Relaxed structures: TiAl

Superlattices of TiAl and TaAl were built with (001) interfaces. Each has n planes of Ti and then n of Ta, and n was varied. Each stands free: its atoms and lattice relaxed, so the two kinds of layer share one in-plane lattice. The two pure crystals are given unstrained, in the same structure.

TaTiAl2 (P4/mmm), 1 + 1 superlattice, relaxed in PBEsol:
{"group": "P4/mmm", "cell": {"a": 2.807, "c": 8.164}, "sites": [["Al", "2g", 0, 0, 0.2532], ["Ta", "1c", 0.5, 0.5, 0], ["Ti", "1d", 0.5, 0.5, 0.5]]}

TaTiAl2 (P4/mmm), 1 + 1 superlattice, relaxed in r2SCAN:
{"group": "P4/mmm", "cell": {"a": 2.822, "c": 8.198}, "sites": [["Al", "2g", 0, 0, 0.2528], ["Ta", "1c", 0.5, 0.5, 0], ["Ti", "1d", 0.5, 0.5, 0.5]]}

TaTiAl2 (P4/mmm), 2 + 2 superlattice, relaxed in PBEsol:
{"group": "P4/mmm", "cell": {"a": 2.8, "c": 16.4}, "sites": [["Al", "1a", 0, 0, 0], ["Al", "1b", 0, 0, 0.5], ["Al", "2g", 0, 0, 0.2539], ["Ta", "2h", 0.5, 0.5, 0.1271], ["Ti", "2h", 0.5, 0.5, 0.3784]]}
